Relaxed structures: Pd2Ni5

Films of Pd2Ni5 with (100) faces were cut to different thicknesses. Each has the bulk's composition, and bare surfaces. Indices refer to the conventional cell of the ordered crystal (C2/m). On the cubic axes of the simpler crystal in which Ni and Pd aren't told apart, (100) is of the type {221}. The in-plane lattice was held at the bulk's, and all atoms relaxed.

The (100) surface of Pd2Ni5 (C2/m), 4.2 Å film, spin-polarized, relaxed in LDA (VASP):
7
Lattice="2.5662 0 0 0 7.4496 0 0 0 16.5405" pbc="T T F"
Ni 0 4.57 6.695
Pd 1.283 6.716 7.008
Ni 0 1.407 7.706
Ni 1.283 3.407 8.27
Ni 0 5.407 8.835
Pd 1.283 0.097 9.532
Ni 0 2.243 9.845

The (100) surface of Pd2Ni5 (C2/m), 8.3 Å film, spin-polarized, relaxed in LDA (VASP):
14
Lattice="2.5662 0 0 0 7.4496 0 0 0 20.7018" pbc="T T F"
Ni 0 4.523 6.76
Pd 1.283 6.694 6.985
Ni 0 1.487 7.646
Ni 1.283 3.374 8.355
Ni 0 5.406 8.899
Pd 1.283 0.206 9.41
Ni 0 2.281 10.073
Ni 1.283 4.214 10.628
Pd 0 6.289 11.291
Ni 1.283 1.09 11.802
Ni 0 3.121 12.347
Ni 1.283 5.008 13.056
Pd 0 7.251 13.716
Ni 1.283 1.972 13.942

The (100) surface of Pd2Ni5 (C2/m), 12.5 Å film, spin-polarized, relaxed in LDA (VASP):
21
Lattice="2.5662 0 0 0 7.4496 0 0 0 24.8632" pbc="T T F"
Ni 0 4.49 6.772
Pd 1.283 6.671 6.988
Ni 0 1.511 7.6
Ni 1.283 3.362 8.384
Ni 0 5.396 8.899
Pd 1.283 0.258 9.373
Ni 0 2.306 10.117
Ni 1.283 4.223 10.677
Pd 0 6.325 11.236
Ni 1.283 1.127 11.815
Ni 0 3.089 12.432
Ni 1.283 5.05 13.048
Pd 0 7.302 13.628
Ni 1.283 1.955 14.186
Ni 0 3.871 14.746
Pd 1.283 5.919 15.491
Ni 0 0.782 15.964
Ni 1.283 2.815 16.479
Ni 0 4.666 17.263
Pd 1.283 6.956 17.875
Ni 0 1.687 18.091
